In4GaAsSb4 (Cm)

The starting structure is that of InSb (F-43m), with 1/5 of the In replaced by Ga and 1/5 of the Sb replaced by As in one ordered arrangement.

How was it computed?
r2SCAN: meta-GGA DFT (VASP), gave the structure
HSE06: hybrid DFT (VASP), at the r2SCAN geometry
PBEsol: plane-wave DFT (VASP), relaxed for itself
MACE-MPA-0: machine-learned potential, relaxed for itself

Computing times, on virtual CPUs of a shared Intel Xeon server
Method | k-points | One run
r2SCAN (VASP) | 7×7×7 | 6.8 min on 16 CPUs
PBEsol (VASP) | 7×7×7 | 5.4 min on 16 CPUs
rSCAN (VASP) | 7×7×7 | 10 min on 16 CPUs
HSE06 (VASP) | 4×4×4 | 51 min on 16 CPUs
MACE-MPA-0 | n/a | under 1 s on 1 CPU
One run is the wall time to compute the 10-atom cell from scratch, at fixed geometry with those k-points, plus any analysis of its bands, orbitals and charges, which differs between methods.

Where are the atoms?
The crystal is monoclinic, Cm (No. 8), with a = 14.947 Å, b = 4.513 Å, c = 11.042 Å, β = 119.3°. Its sites are Ga 2a (0.8017, 0, 0.2150); As 2a (0.7985, 0, 0.4372); In 2a (0.9999, 0, 0.9992), 2a (0.6074, 0, 0.3980), 2a (0.3904, 0, 0.5767), 2a (0.2008, 0, 0.8113); Sb 2a (0.6001, 0, 0.6496), 2a (0.3983, 0, 0.8386), 2a (0.2104, 0, 0.0741), 2a (0.9925, 0, 0.2503). Ga has 1 As at 2.48 and 3 Sb at 2.68 to 2.70 Å.

What is known of its stability?
At 0 K, MACE-MPA-0 finds no imaginary vibration in a supercell of 40 atoms.

What does the calculation predict?
Band gap (eV): r2SCAN gives 0.00, HSE06 gives 0.25, PBEsol gives 0.00
Formation energy (eV/atom): r2SCAN gives −0.258, PBEsol gives −0.098, MACE-MPA-0 gives −0.142
Volume per atom (Å³): r2SCAN gives 32.47, PBEsol gives 31.98, MACE-MPA-0 gives 33.42
Bulk modulus (GPa): MACE-MPA-0 gives 43

It has no band gap in r2SCAN.